Relaxed structures: ScRhZn4

In ScRhZn4, a fraction x of the Zn atoms was replaced by Cd. Every composition used one cell of 6 atoms with 4 of these sites, and the atoms and the lattice relaxed.

ScRhZn4 (F-43m), relaxed in HSE06 (our DFT code):
{"group": "F-43m", "cell": {"a": 7.055}, "sites": [["Rh", "4c", 0.25, 0.25, 0.25], ["Sc", "4a", 0, 0, 0], ["Zn", "16e", 0.1242, 0.1242, 0.6242]]}

ScRhZn4 (F-43m), relaxed in AM05 (VASP):
{"group": "F-43m", "cell": {"a": 6.974}, "sites": [["Rh", "4d", 0.25, 0.25, 0.75], ["Sc", "4a", 0, 0, 0], ["Zn", "16e", 0.1243, 0.1243, 0.3757]]}

ScRhZn4 (F-43m), relaxed in mBEEF (VASP):
{"group": "F-43m", "cell": {"a": 7.001}, "sites": [["Rh", "4c", 0.25, 0.25, 0.25], ["Sc", "4a", 0, 0, 0], ["Zn", "16e", 0.1242, 0.1242, 0.6242]]}

ScRhZn3Cd (R3m), relaxed in PBEsol (our DFT code):
{"group": "R3m", "cell": {"a": 4.997, "c": 12.744}, "sites": [["Cd", "3a", 0, 0, 0.6258], ["Rh", "3a", 0, 0, 0.2398], ["Sc", "3a", 0, 0, 0.003], ["Zn", "9b", 0.0008, 0.5004, 0.1271]]}

ScRhZn3Cd (R3m), relaxed in r2SCAN (our DFT code):
{"group": "R3m", "cell": {"a": 5.029, "c": 12.83}, "sites": [["Cd", "3a", 0, 0, 0.6257], ["Rh", "3a", 0, 0, 0.2388], ["Sc", "3a", 0, 0, 0.0035], ["Zn", "9b", 0.0008, 0.5004, 0.1273]]}

ScRhZn3Cd (R3m), relaxed in AM05 (VASP):
{"group": "R3m", "cell": {"a": 5.005, "c": 12.76}, "sites": [["Cd", "3a", 0, 0, 0.6258], ["Rh", "3a", 0, 0, 0.2398], ["Sc", "3a", 0, 0, 0.003], ["Zn", "9b", 0.0008, 0.5004, 0.1272]]}

ScRhZn3Cd (R3m), relaxed in mBEEF (VASP):
{"group": "R3m", "cell": {"a": 5.03, "c": 12.893}, "sites": [["Cd", "3a", 0, 0, 0.6262], ["Rh", "3a", 0, 0, 0.2349], ["Sc", "3a", 0, 0, 0.0029], ["Zn", "9b", 0.1674, 0.3347, 0.462]]}

ScRhZn2Cd2 (Imm2), unstable to distortion according to a learned potential, relaxed in PBEsol (our DFT code):
{"group": "Imm2", "cell": {"a": 5.064, "b": 5.363, "c": 7.276}, "sites": [["Cd", "4d", 0, 0.2493, 0.6248], ["Rh", "2b", 0, 0.5, 0.2434], ["Sc", "2a", 0, 0, 0.0001], ["Zn", "4c", 0.2486, 0.5, 0.8785]]}

ScRhZn2Cd2 (Imm2), unstable to distortion according to a learned potential, relaxed in r2SCAN (our DFT code):
{"group": "Imm2", "cell": {"a": 5.103, "b": 5.398, "c": 7.327}, "sites": [["Cd", "4d", 0, 0.2492, 0.6247], ["Rh", "2b", 0, 0.5, 0.2426], ["Sc", "2a", 0, 0, 0.0007], ["Zn", "4c", 0.2485, 0.5, 0.8786]]}

ScRhZn2Cd2 (Imm2), unstable to distortion according to a learned potential, relaxed in AM05 (VASP):
{"group": "Imm2", "cell": {"a": 5.075, "b": 5.372, "c": 7.289}, "sites": [["Cd", "4d", 0, 0.2493, 0.6248], ["Rh", "2b", 0, 0.5, 0.2431], ["Sc", "2a", 0, 0, 0.0002], ["Zn", "4c", 0.2486, 0.5, 0.8785]]}

ScRhZn2Cd2 (Imm2), unstable to distortion according to a learned potential, relaxed in mBEEF (VASP):
{"group": "Imm2", "cell": {"a": 5.106, "b": 5.402, "c": 7.375}, "sites": [["Cd", "4d", 0, 0.2481, 0.6253], ["Rh", "2b", 0, 0.5, 0.2475], ["Sc", "2a", 0, 0, 0.0001], ["Zn", "4c", 0.2497, 0.5, 0.8759]]}

ScRhZnCd3 (R3m), unstable to distortion according to a learned potential, relaxed in HSE06 (our DFT code):
{"group": "R3m", "cell": {"a": 5.468, "c": 12.69}, "sites": [["Cd", "9b", 0.1677, 0.3354, 0.2083], ["Rh", "3a", 0, 0, 0.7544], ["Sc", "3a", 0, 0, 0.9951], ["Zn", "3a", 0, 0, 0.3755]]}

ScRhZnCd3 (R3m), unstable to distortion according to a learned potential, relaxed in PBEsol (our DFT code):
{"group": "R3m", "cell": {"a": 5.408, "c": 12.539}, "sites": [["Cd", "9b", 0.0017, 0.5009, 0.1248], ["Rh", "3a", 0, 0, 0.2472], ["Sc", "3a", 0, 0, 0.0038], ["Zn", "3a", 0, 0, 0.6245]]}

ScRhZnCd3 (R3m), unstable to distortion according to a learned potential, relaxed in r2SCAN (our DFT code):
{"group": "R3m", "cell": {"a": 5.45, "c": 12.641}, "sites": [["Cd", "9b", 0.0019, 0.5009, 0.1249], ["Rh", "3a", 0, 0, 0.2468], ["Sc", "3a", 0, 0, 0.0039], ["Zn", "3a", 0, 0, 0.6246]]}

ScRhZnCd3 (R3m), unstable to distortion according to a learned potential, relaxed in AM05 (VASP):
{"group": "R3m", "cell": {"a": 5.42, "c": 12.573}, "sites": [["Cd", "9b", 0.0017, 0.5009, 0.1248], ["Rh", "3a", 0, 0, 0.2474], ["Sc", "3a", 0, 0, 0.0037], ["Zn", "3a", 0, 0, 0.6245]]}

ScRhZnCd3 (R3m), unstable to distortion according to a learned potential, relaxed in mBEEF (VASP):
{"group": "R3m", "cell": {"a": 5.448, "c": 12.658}, "sites": [["Cd", "9b", 0.0018, 0.5009, 0.1248], ["Rh", "3a", 0, 0, 0.2471], ["Sc", "3a", 0, 0, 0.0037], ["Zn", "3a", 0, 0, 0.6247]]}

ScRhCd4 (F-43m), unstable to distortion according to a learned potential, relaxed in PBEsol (our DFT code):
{"group": "F-43m", "cell": {"a": 7.676}, "sites": [["Cd", "16e", 0.1245, 0.1245, 0.3755], ["Rh", "4d", 0.25, 0.25, 0.75], ["Sc", "4a", 0, 0, 0]]}

ScRhCd4 (F-43m), unstable to distortion according to a learned potential, relaxed in r2SCAN (our DFT code):
{"group": "F-43m", "cell": {"a": 7.741}, "sites": [["Cd", "16e", 0.1245, 0.1245, 0.6245], ["Rh", "4c", 0.25, 0.25, 0.25], ["Sc", "4a", 0, 0, 0]]}

ScRhCd4 (F-43m), unstable to distortion according to a learned potential, relaxed in AM05 (VASP):
{"group": "F-43m", "cell": {"a": 7.696}, "sites": [["Cd", "16e", 0.1245, 0.1245, 0.3755], ["Rh", "4d", 0.25, 0.25, 0.75], ["Sc", "4a", 0, 0, 0]]}

ScRhCd4 (F-43m), unstable to distortion according to a learned potential, relaxed in mBEEF (VASP):
{"group": "F-43m", "cell": {"a": 7.743}, "sites": [["Cd", "16e", 0.1245, 0.1245, 0.6245], ["Rh", "4c", 0.25, 0.25, 0.25], ["Sc", "4a", 0, 0, 0]]}
